Crystal record: CdCO (I212121)

The starting structure is that of CdAs2 (I4_122), with As replaced by equal parts of C and O in one ordered arrangement. Relaxed with PBEsol (GPAW) in place of PBEsol (VASP), this cell has proportions that differ by 2%, so its geometry is uncertain.

Method
The geometry is from PBEsol (VASP, 520 eV cutoff) under symmetry constraints.

Computing times, on virtual CPUs of a shared server
Method | k-points | One run
PBEsol (VASP) | 11×11×11 | 4.3 min on 2 CPUs
One run is the wall time to compute the 6-atom cell from scratch, at fixed geometry with those k-points, plus any analysis of its bands, orbitals and charges, which differs between methods.

The density of states is a broadened average over interpolated bands, and can be 20% or more from the value at the Fermi level itself. The orbitals' densities at the program's own Fermi level add up to more than the PBEsol density of states. Two such values in three are over 10% too low, and some by half. The formation energy's elemental references include diamond-cubic C.

Structure
The crystal is orthorhombic (I212121). Its primitive cell in POSCAR format:
CdCO
1.0
-3.2167 -1.8629 4.3206
3.2167 1.8629 4.3206
-3.2167 1.8629 -4.3206
C O Cd
2 2 2
Direct
0.1563 0.9063 0.25
0.3437 0.5937 0.75
0.138 0.25 0.388
0.362 0.75 0.112
0.25 0.9024 0.6524
0.75 0.5976 0.8476

Properties
Formation energy (eV/atom): PBEsol gives 0.281
Volume per atom (Å³): PBEsol gives 17.26
Density of states at E_F (states/eV per atom): PBEsol gives 0.07

It has no band gap in PBEsol, and the states at the Fermi level are mainly C p, O p and Cd p. The machine-learned potential MACE-MPA-0 has no result, as its cell changes shape by over a third as it relaxes.

Stability
In PBEsol it is unstable against its elements.